Relaxed structures: SrCo2N2

Films of SrCo2N2 were cut with (100) or (101) faces. Each has the bulk's composition, and bare surfaces. Indices refer to the conventional cell of the ordered crystal (I4/mcm). The in-plane lattice was held at the bulk's, and all atoms relaxed.

The (100) surface of SrCo2N2 (I4/mcm), 12.0 Å film, relaxed in r2SCAN:
40
Lattice="6 0 0 0 8.3119 0 0 0 23.9303" pbc="T T F"
Co 0.424 0 6.604
Co 5.576 4.156 6.604
N 4.696 0 6.665
N 1.304 4.156 6.665
Sr 3 2.078 7.298
Sr 3 6.234 7.298
N 1.024 0 8.237
N 4.976 4.156 8.237
Co 5.141 0 8.328
Co 0.859 4.156 8.328
Co 2.189 0 9.567
N 3.994 0 9.605
N 2.006 4.156 9.605
Co 3.811 4.156 9.567
Sr 0 2.078 10.436
Sr 0 6.234 10.436
N 1.841 0 11.341
Co 3.642 0 11.322
Co 2.358 4.156 11.322
N 4.159 4.156 11.341
Co 0.642 0 12.609
N 4.841 0 12.589
N 1.159 4.156 12.589
Co 5.358 4.156 12.609
Sr 3 2.078 13.494
Sr 3 6.234 13.494
N 0.994 0 14.325
N 5.006 4.156 14.325
Co 5.189 0 14.363
Co 0.811 4.156 14.363
Co 2.141 0 15.603
Co 3.859 4.156 15.603
N 4.024 0 15.693
N 1.976 4.156 15.693
Sr 0 2.078 16.632
Sr 0 6.234 16.632
N 1.696 0 17.265
Co 3.424 0 17.327
Co 2.576 4.156 17.327
N 4.304 4.156 17.265

The (100) surface of SrCo2N2 (I4/mcm), 12.0 Å film, relaxed in PBEsol:
40
Lattice="5.9833 0 0 0 8.2246 0 0 0 23.9303" pbc="T T F"
Co 0.413 0 6.608
Co 5.57 4.112 6.608
N 4.673 0 6.684
N 1.31 4.112 6.684
Sr 2.992 2.056 7.355
Sr 2.992 6.168 7.355
N 1.015 0 8.244
N 4.968 4.112 8.244
Co 5.137 0 8.344
Co 0.846 4.112 8.344
Co 2.172 0 9.574
N 3.972 0 9.606
N 2.012 4.112 9.606
Co 3.811 4.112 9.574
Sr 0 2.056 10.45
Sr 0 6.168 10.45
N 1.829 0 11.344
Co 3.625 0 11.32
Co 2.358 4.112 11.32
N 4.154 4.112 11.344
Co 0.634 0 12.61
N 4.821 0 12.586
N 1.163 4.112 12.586
Co 5.35 4.112 12.61
Sr 2.992 2.056 13.481
Sr 2.992 6.168 13.481
N 0.98 0 14.325
N 5.003 4.112 14.325
Co 5.164 0 14.356
Co 0.82 4.112 14.356
Co 2.146 0 15.587
Co 3.838 4.112 15.587
N 4.007 0 15.686
N 1.977 4.112 15.686
Sr 0 2.056 16.575
Sr 0 6.168 16.575
N 1.681 0 17.246
N 4.302 4.112 17.246
Co 3.405 0 17.323
Co 2.578 4.112 17.323

The (100) surface of SrCo2N2 (I4/mcm), 12.0 Å film, relaxed in r2SCAN+rVV10:
40
Lattice="5.9922 0 0 0 8.209 0 0 0 23.9303" pbc="T T F"
Co 0.428 0 6.6
Co 5.564 4.104 6.6
N 4.695 0 6.674
N 1.297 4.104 6.674
Sr 2.996 2.052 7.327
Sr 2.996 6.157 7.327
N 1.039 0 8.231
N 4.953 4.104 8.231
Co 5.153 0 8.333
Co 0.839 4.104 8.333
Co 2.192 0 9.571
N 3.997 0 9.603
N 1.995 4.104 9.603
Co 3.8 4.104 9.571
Sr 0 2.052 10.451
Sr 0 6.157 10.451
N 1.847 0 11.344
Co 3.646 0 11.318
Co 2.346 4.104 11.318
N 4.145 4.104 11.344
Co 0.65 0 12.612
N 4.844 0 12.586
N 1.149 4.104 12.586
Co 5.342 4.104 12.612
Sr 2.996 2.052 13.479
Sr 2.996 6.157 13.479
N 1.001 0 14.327
N 4.991 4.104 14.327
Co 5.188 0 14.36
Co 0.804 4.104 14.36
Co 2.157 0 15.597
Co 3.835 4.104 15.597
N 4.035 0 15.699
N 1.957 4.104 15.699
Sr 0 2.052 16.604
Sr 0 6.157 16.604
N 1.699 0 17.256
Co 3.424 0 17.331
Co 2.568 4.104 17.331
N 4.293 4.104 17.256

The (101) surface of SrCo2N2 (I4/mcm), 12.1 Å film, relaxed in r2SCAN:
25
Lattice="5.939 -0.0109 0 -2.8987 5.1836 0 0 0 23.8151" pbc="T T F"
Co 1.483 3.42 6.651
N 0.635 1.987 6.792
Sr -1.367 4.469 7.073
Co 5.221 1.262 7.548
N 1.473 4.87 7.529
Co 3.598 0.514 8.917
N 4.459 2.089 8.953
Sr 1.361 2.648 9.5
N -0.573 4.974 9.871
Co -1.559 3.464 10.01
Co 1.344 0.102 11.331
N 3.401 3.782 11.484
Sr 4.326 0.923 11.908
N 1.335 1.517 12.331
Co 2.16 3.102 12.485
Co 0.571 2.212 13.805
N 1.41 3.808 13.944
Sr -1.562 4.366 14.315
Co 4.322 0.088 14.898
N -0.659 1.617 14.863
N 3.223 0.361 16.286
Co 4.186 1.87 16.267
Sr 1.356 2.869 16.742
N -1.787 3.411 17.023
Co -0.947 4.848 17.164

The (101) surface of SrCo2N2 (I4/mcm), 12.1 Å film, relaxed in PBEsol:
25
Lattice="5.9001 0.0023 0 -2.8682 5.156 0 0 0 23.8151" pbc="T T F"
Co 1.517 3.388 6.684
N 0.669 1.954 6.815
Sr -1.323 4.427 7.127
N 1.496 4.845 7.548
Co -0.684 1.255 7.571
Co 3.585 0.513 8.927
N 4.449 2.083 8.964
Sr 1.365 2.638 9.517
N -0.55 4.942 9.878
Co -1.534 3.439 10.023
Co 1.341 0.106 11.332
N 3.391 3.779 11.488
Sr 4.299 0.928 11.908
N 1.332 1.519 12.327
Co 2.152 3.1 12.483
Co 0.562 2.207 13.793
N 1.397 3.798 13.937
Sr -1.548 4.35 14.298
Co 4.283 0.103 14.888
N -0.665 1.618 14.851
Co 4.14 1.889 16.244
N 3.184 0.382 16.267
Sr 1.323 2.872 16.688
N -1.807 3.409 17
Co -0.967 4.848 17.131

The (101) surface of SrCo2N2 (I4/mcm), 12.1 Å film, relaxed in r2SCAN+rVV10:
25
Lattice="5.8992 0.008 0 -2.8629 5.158 0 0 0 23.8151" pbc="T T F"
Co 1.53 3.387 6.669
N 0.674 1.96 6.807
Sr -1.308 4.434 7.086
N 1.517 4.836 7.547
Co -0.683 1.251 7.557
Co 3.601 0.51 8.93
N 4.454 2.088 8.957
Sr 1.374 2.634 9.515
N -0.536 4.945 9.879
Co -1.528 3.441 10.016
Co 1.342 0.102 11.332
N 3.39 3.78 11.485
Sr 4.299 0.933 11.908
N 1.33 1.516 12.33
Co 2.149 3.102 12.483
Co 0.563 2.212 13.799
N 1.395 3.811 13.936
Sr -1.553 4.355 14.3
Co 4.269 0.117 14.886
N -0.666 1.623 14.858
N 3.163 0.393 16.268
Co 4.138 1.893 16.258
Sr 1.324 2.887 16.729
N -1.802 3.415 17.008
Co -0.971 4.858 17.146
